Relaxed structures: Zr3InN

A uniaxial stress strained Zr3InN along [001]. Positive strain is tensile. The atoms and the rest of the lattice relaxed, so that the only stress is the imposed one.

Zr3InN (Pm-3m), relaxed in PBEsol (GPAW):
{"group": "Pm-3m", "cell": {"a": 4.46}, "sites": [["In", "1a", 0, 0, 0], ["N", "1b", 0.5, 0.5, 0.5], ["Zr", "3c", 0, 0.5, 0.5]]}

Zr3InN (Pm-3m), relaxed in LDA (VASP):
{"group": "Pm-3m", "cell": {"a": 4.438}, "sites": [["In", "1a", 0, 0, 0], ["N", "1b", 0.5, 0.5, 0.5], ["Zr", "3c", 0, 0.5, 0.5]]}

Zr3InN (Pm-3m), relaxed in BEEF-vdW (VASP):
{"group": "Pm-3m", "cell": {"a": 4.527}, "sites": [["In", "1a", 0, 0, 0], ["N", "1b", 0.5, 0.5, 0.5], ["Zr", "3c", 0, 0.5, 0.5]]}

Zr3InN (Pm-3m), relaxed in AM05 (SIESTA):
{"group": "Pm-3m", "cell": {"a": 4.481}, "sites": [["In", "1a", 0, 0, 0], ["N", "1b", 0.5, 0.5, 0.5], ["Zr", "3c", 0, 0.5, 0.5]]}

Zr3InN (Pm-3m), -1% uniaxial strain along [001], relaxed in r2SCAN (VASP):
{"group": "P4/mmm", "cell": {"a": 4.539, "c": 4.464}, "sites": [["In", "1a", 0, 0, 0], ["N", "1d", 0.5, 0.5, 0.5], ["Zr", "1c", 0.5, 0.5, 0], ["Zr", "2e", 0, 0.5, 0.5]]}

Zr3InN (Pm-3m), -1% uniaxial strain along [001], relaxed in PBEsol (GPAW):
{"group": "P4/mmm", "cell": {"a": 4.485, "c": 4.416}, "sites": [["In", "1a", 0, 0, 0], ["N", "1d", 0.5, 0.5, 0.5], ["Zr", "1c", 0.5, 0.5, 0], ["Zr", "2e", 0, 0.5, 0.5]]}

Zr3InN (Pm-3m), -1% uniaxial strain along [001], relaxed in BEEF-vdW (VASP):
{"group": "P4/mmm", "cell": {"a": 4.558, "c": 4.482}, "sites": [["In", "1a", 0, 0, 0], ["N", "1d", 0.5, 0.5, 0.5], ["Zr", "1c", 0.5, 0.5, 0], ["Zr", "2e", 0, 0.5, 0.5]]}

Zr3InN (Pm-3m), -1% uniaxial strain along [001], relaxed in AM05 (SIESTA):
{"group": "P4/mmm", "cell": {"a": 4.504, "c": 4.436}, "sites": [["In", "1a", 0, 0, 0], ["N", "1d", 0.5, 0.5, 0.5], ["Zr", "1c", 0.5, 0.5, 0], ["Zr", "2e", 0, 0.5, 0.5]]}

Zr3InN (Pm-3m), -2% uniaxial strain along [001], relaxed in r2SCAN (VASP):
{"group": "P4/mmm", "cell": {"a": 4.558, "c": 4.419}, "sites": [["In", "1a", 0, 0, 0], ["N", "1d", 0.5, 0.5, 0.5], ["Zr", "1c", 0.5, 0.5, 0], ["Zr", "2e", 0, 0.5, 0.5]]}

Zr3InN (Pm-3m), -2% uniaxial strain along [001], relaxed in PBEsol (GPAW):
{"group": "P4/mmm", "cell": {"a": 4.503, "c": 4.371}, "sites": [["In", "1a", 0, 0, 0], ["N", "1d", 0.5, 0.5, 0.5], ["Zr", "1c", 0.5, 0.5, 0], ["Zr", "2e", 0, 0.5, 0.5]]}

Zr3InN (Pm-3m), -2% uniaxial strain along [001], relaxed in BEEF-vdW (VASP):
{"group": "P4/mmm", "cell": {"a": 4.574, "c": 4.437}, "sites": [["In", "1a", 0, 0, 0], ["N", "1d", 0.5, 0.5, 0.5], ["Zr", "1c", 0.5, 0.5, 0], ["Zr", "2e", 0, 0.5, 0.5]]}

Zr3InN (Pm-3m), -2% uniaxial strain along [001], relaxed in AM05 (SIESTA):
{"group": "P4/mmm", "cell": {"a": 4.521, "c": 4.391}, "sites": [["In", "1a", 0, 0, 0], ["N", "1d", 0.5, 0.5, 0.5], ["Zr", "1c", 0.5, 0.5, 0], ["Zr", "2e", 0, 0.5, 0.5]]}

Zr3InN (Pm-3m), -3% uniaxial strain along [001], relaxed in r2SCAN (VASP):
{"group": "P4/mmm", "cell": {"a": 4.58, "c": 4.374}, "sites": [["In", "1a", 0, 0, 0], ["N", "1d", 0.5, 0.5, 0.5], ["Zr", "1c", 0.5, 0.5, 0], ["Zr", "2e", 0, 0.5, 0.5]]}

Zr3InN (Pm-3m), -3% uniaxial strain along [001], relaxed in PBEsol (GPAW):
{"group": "P4/mmm", "cell": {"a": 4.519, "c": 4.327}, "sites": [["In", "1a", 0, 0, 0], ["N", "1d", 0.5, 0.5, 0.5], ["Zr", "1c", 0.5, 0.5, 0], ["Zr", "2e", 0, 0.5, 0.5]]}

Zr3InN (Pm-3m), -3% uniaxial strain along [001], relaxed in LDA (VASP):
{"group": "P4/mmm", "cell": {"a": 4.495, "c": 4.305}, "sites": [["In", "1a", 0, 0, 0], ["N", "1d", 0.5, 0.5, 0.5], ["Zr", "1c", 0.5, 0.5, 0], ["Zr", "2e", 0, 0.5, 0.5]]}

Zr3InN (Pm-3m), -3% uniaxial strain along [001], relaxed in BEEF-vdW (VASP):
{"group": "P4/mmm", "cell": {"a": 4.594, "c": 4.392}, "sites": [["In", "1a", 0, 0, 0], ["N", "1d", 0.5, 0.5, 0.5], ["Zr", "1c", 0.5, 0.5, 0], ["Zr", "2e", 0, 0.5, 0.5]]}

Zr3InN (Pm-3m), -3% uniaxial strain along [001], relaxed in AM05 (SIESTA):
{"group": "P4/mmm", "cell": {"a": 4.539, "c": 4.346}, "sites": [["In", "1a", 0, 0, 0], ["N", "1d", 0.5, 0.5, 0.5], ["Zr", "1c", 0.5, 0.5, 0], ["Zr", "2e", 0, 0.5, 0.5]]}

Zr3InN (Pm-3m), -3% uniaxial strain along [001], other dimensions held, relaxed in r2SCAN (VASP):
{"group": "P4/mmm", "cell": {"a": 4.509, "c": 4.374}, "sites": [["In", "1a", 0, 0, 0], ["N", "1d", 0.5, 0.5, 0.5], ["Zr", "1c", 0.5, 0.5, 0], ["Zr", "2e", 0, 0.5, 0.5]]}

Zr3InN (Pm-3m), -3% uniaxial strain along [001], other dimensions held, relaxed in PBEsol (GPAW):
{"group": "P4/mmm", "cell": {"a": 4.46, "c": 4.327}, "sites": [["In", "1a", 0, 0, 0], ["N", "1d", 0.5, 0.5, 0.5], ["Zr", "1c", 0.5, 0.5, 0], ["Zr", "2e", 0, 0.5, 0.5]]}

Zr3InN (Pm-3m), -3% uniaxial strain along [001], other dimensions held, relaxed in BEEF-vdW (VASP):
{"group": "P4/mmm", "cell": {"a": 4.527, "c": 4.392}, "sites": [["In", "1a", 0, 0, 0], ["N", "1d", 0.5, 0.5, 0.5], ["Zr", "1c", 0.5, 0.5, 0], ["Zr", "2e", 0, 0.5, 0.5]]}

Zr3InN (Pm-3m), -3% uniaxial strain along [001], other dimensions held, relaxed in AM05 (SIESTA):
{"group": "P4/mmm", "cell": {"a": 4.481, "c": 4.346}, "sites": [["In", "1a", 0, 0, 0], ["N", "1d", 0.5, 0.5, 0.5], ["Zr", "1c", 0.5, 0.5, 0], ["Zr", "2e", 0, 0.5, 0.5]]}
